Relaxed structures: Ta4ZnC2P

In Ta4ZnC2P, one Zn atom in 4 was replaced by Ga or In. All runs used one cell of 32 atoms, in which the atoms and the lattice relaxed.

Ga substituting for Zn in Ta4ZnC2P (P-6m2), 1 in 4, relaxed in r2SCAN (VASP):
{"group": "P-6m2", "cell": {"a": 6.43, "c": 12.428}, "sites": [["C", "2i", "2/3", "1/3", 0.2621], ["C", "6n", 0.1673, 0.3345, 0.262], ["Ga", "1c", "1/3", "2/3", 0], ["P", "1b", 0, 0, 0.5], ["P", "3k", 0.5003, 0.0005, 0.5], ["Ta", "2g", 0, 0, 0.1728], ["Ta", "2h", "1/3", "2/3", 0.3616], ["Ta", "6n", 0.3334, 0.1667, 0.3612], ["Ta", "6n", 0.5001, 0.0003, 0.1711], ["Zn", "3j", 0.3292, 0.1646, 0]]}

Ga substituting for Zn in Ta4ZnC2P (P-6m2), 1 in 4, relaxed in PBEsol (Quantum ESPRESSO):
{"group": "P-6m2", "cell": {"a": 6.374, "c": 12.393}, "sites": [["C", "2i", "2/3", "1/3", 0.2618], ["C", "6n", 0.1672, 0.3344, 0.2617], ["Ga", "1c", "1/3", "2/3", 0], ["P", "1b", 0, 0, 0.5], ["P", "3k", 0.5003, 0.0005, 0.5], ["Ta", "2g", 0, 0, 0.1719], ["Ta", "2h", "1/3", "2/3", 0.3609], ["Ta", "6n", 0.3335, 0.1667, 0.3606], ["Ta", "6n", 0.5001, 0.0003, 0.1705], ["Zn", "3j", 0.3291, 0.1645, 0]]}

In substituting for Zn in Ta4ZnC2P (P-6m2), 1 in 4, relaxed in r2SCAN (VASP):
{"group": "P-6m2", "cell": {"a": 6.436, "c": 12.599}, "sites": [["C", "2i", "2/3", "1/3", 0.2668], ["C", "6n", 0.1664, 0.3328, 0.2647], ["In", "1c", "1/3", "2/3", 0], ["P", "1b", 0, 0, 0.5], ["P", "3k", 0.0005, 0.5003, 0.5], ["Ta", "2g", 0, 0, 0.1749], ["Ta", "2h", "1/3", "2/3", 0.3631], ["Ta", "6n", 0.3324, 0.1662, 0.3634], ["Ta", "6n", 0.5018, 0.0036, 0.1773], ["Zn", "3j", 0.3353, 0.1677, 0]]}

In substituting for Zn in Ta4ZnC2P (P-6m2), 1 in 4, relaxed in PBEsol (Quantum ESPRESSO):
{"group": "P-6m2", "cell": {"a": 6.378, "c": 12.558}, "sites": [["C", "2i", "2/3", "1/3", 0.2665], ["C", "6n", 0.1663, 0.3327, 0.2643], ["In", "1c", "1/3", "2/3", 0], ["P", "1b", 0, 0, 0.5], ["P", "3k", 0.0004, 0.5002, 0.5], ["Ta", "2g", 0, 0, 0.1738], ["Ta", "2h", "1/3", "2/3", 0.3624], ["Ta", "6n", 0.3324, 0.1662, 0.3627], ["Ta", "6n", 0.5017, 0.0034, 0.1764], ["Zn", "3j", 0.3386, 0.1693, 0]]}
